Relaxed structures: Hf3Ti4N7

Hydrostatic pressure was applied to Hf3Ti4N7. The atoms and the lattice relaxed at each pressure.

Hf3Ti4N7 (R-3m), relaxed in SCAN (VASP):
{"group": "R-3m", "cell": {"a": 3.079, "c": 52.679}, "sites": [["Hf", "3a", 0, 0, 0], ["Hf", "6c", 0, 0, 0.2826], ["N", "3b", 0, 0, 0.5], ["N", "6c", 0, 0, 0.0754], ["N", "6c", 0, 0, 0.2121], ["N", "6c", 0, 0, 0.3588], ["Ti", "6c", 0, 0, 0.1438], ["Ti", "6c", 0, 0, 0.4322]]}

Hf3Ti4N7 (R-3m), at 4 GPa, relaxed in PBE (VASP):
{"group": "R-3m", "cell": {"a": 3.087, "c": 52.744}, "sites": [["Hf", "3a", 0, 0, 0], ["Hf", "6c", 0, 0, 0.2824], ["N", "3b", 0, 0, 0.5], ["N", "6c", 0, 0, 0.0758], ["N", "6c", 0, 0, 0.2119], ["N", "6c", 0, 0, 0.3589], ["Ti", "6c", 0, 0, 0.1439], ["Ti", "6c", 0, 0, 0.4324]]}

Hf3Ti4N7 (R-3m), at 4 GPa, relaxed in SCAN (VASP):
{"group": "R-3m", "cell": {"a": 3.066, "c": 52.465}, "sites": [["Hf", "3a", 0, 0, 0], ["Hf", "6c", 0, 0, 0.2826], ["N", "3b", 0, 0, 0.5], ["N", "6c", 0, 0, 0.0755], ["N", "6c", 0, 0, 0.212], ["N", "6c", 0, 0, 0.3588], ["Ti", "6c", 0, 0, 0.1438], ["Ti", "6c", 0, 0, 0.4322]]}

Hf3Ti4N7 (R-3m), at 8 GPa, relaxed in PBE (VASP):
{"group": "R-3m", "cell": {"a": 3.073, "c": 52.507}, "sites": [["Hf", "3a", 0, 0, 0], ["Hf", "6c", 0, 0, 0.2824], ["N", "3b", 0, 0, 0.5], ["N", "6c", 0, 0, 0.0759], ["N", "6c", 0, 0, 0.2119], ["N", "6c", 0, 0, 0.3589], ["Ti", "6c", 0, 0, 0.1439], ["Ti", "6c", 0, 0, 0.4324]]}

Hf3Ti4N7 (R-3m), at 8 GPa, relaxed in SCAN (VASP):
{"group": "R-3m", "cell": {"a": 3.053, "c": 52.254}, "sites": [["Hf", "3a", 0, 0, 0], ["Hf", "6c", 0, 0, 0.2826], ["N", "3b", 0, 0, 0.5], ["N", "6c", 0, 0, 0.0756], ["N", "6c", 0, 0, 0.212], ["N", "6c", 0, 0, 0.3588], ["Ti", "6c", 0, 0, 0.1438], ["Ti", "6c", 0, 0, 0.4322]]}

Hf3Ti4N7 (R-3m), at 16 GPa, relaxed in PBE (VASP):
{"group": "R-3m", "cell": {"a": 3.047, "c": 52.071}, "sites": [["Hf", "3a", 0, 0, 0], ["Hf", "6c", 0, 0, 0.2823], ["N", "3b", 0, 0, 0.5], ["N", "6c", 0, 0, 0.0761], ["N", "6c", 0, 0, 0.2118], ["N", "6c", 0, 0, 0.359], ["Ti", "6c", 0, 0, 0.144], ["Ti", "6c", 0, 0, 0.4325]]}

Hf3Ti4N7 (R-3m), at 16 GPa, relaxed in SCAN (VASP):
{"group": "R-3m", "cell": {"a": 3.031, "c": 51.85}, "sites": [["Hf", "3a", 0, 0, 0], ["Hf", "6c", 0, 0, 0.2825], ["N", "3b", 0, 0, 0.5], ["N", "6c", 0, 0, 0.0757], ["N", "6c", 0, 0, 0.212], ["N", "6c", 0, 0, 0.3588], ["Ti", "6c", 0, 0, 0.1439], ["Ti", "6c", 0, 0, 0.4322]]}
